Tetragonal Ru3PtVSi5 from first principles

This crystal was derived from Co3PtNiSi5 (P4mm; itself made from CoSi by substitution) by replacing Co by Ru, then replacing Ni by V.

Method
The geometry is from PBE (420 eV cutoff) under symmetry constraints. Values from the machine-learned potential MACE-MPA-0 and r2SCAN follow a separate relaxation.

Computing times, on virtual CPUs of a shared Intel Xeon (Granite Rapids) server
Method | k-points | One run
PBE | 10×10×2 | 91 s on 1 CPU
r2SCAN | 10×10×2 | 58 s on 1 CPU
MACE-MPA-0 | n/a | under 1 s on 1 CPU
One run is the wall time to compute the 10-atom cell from scratch, at fixed geometry with those k-points, plus any analysis of its bands, orbitals and charges, which differs between methods.

A machine-learned potential finds that this structure, once disturbed, distorts and gains at least 26 meV per atom. The density of states is a broadened average over interpolated bands, and can be 20% or more from the value at the Fermi level itself.

Structure
Tetragonal, P4mm (No. 99), with a = 2.972 Å, c = 14.795 Å
Si 1b (1/2, 1/2, 0.0948), 1b (1/2, 1/2, 0.2925), 1b (1/2, 1/2, 0.5137), 1b (1/2, 1/2, 0.7006), 1b (1/2, 1/2, 0.8976)
Ru 1a (0, 0, 0.0011), 1a (0, 0, 0.1989), 1a (0, 0, 0.8034)
V 1a (0, 0, 0.6014)
Pt 1a (0, 0, 0.3959)

Properties
Formation energy (eV/atom): PBE gives −0.453, MACE-MPA-0 gives −0.480, r2SCAN gives −0.445
Volume per atom (Å³): PBE gives 13.07, MACE-MPA-0 gives 12.89, r2SCAN gives 12.76
Density of states at E_F (states/eV per atom): PBE gives 0.39, r2SCAN gives 0.34

It has no band gap in PBE, and the states at the Fermi level are mainly V d and Si p.

Stability
At 0 K, MACE-MPA-0 finds it unstable, with imaginary vibration at the zone centre (down to 26i cm⁻¹).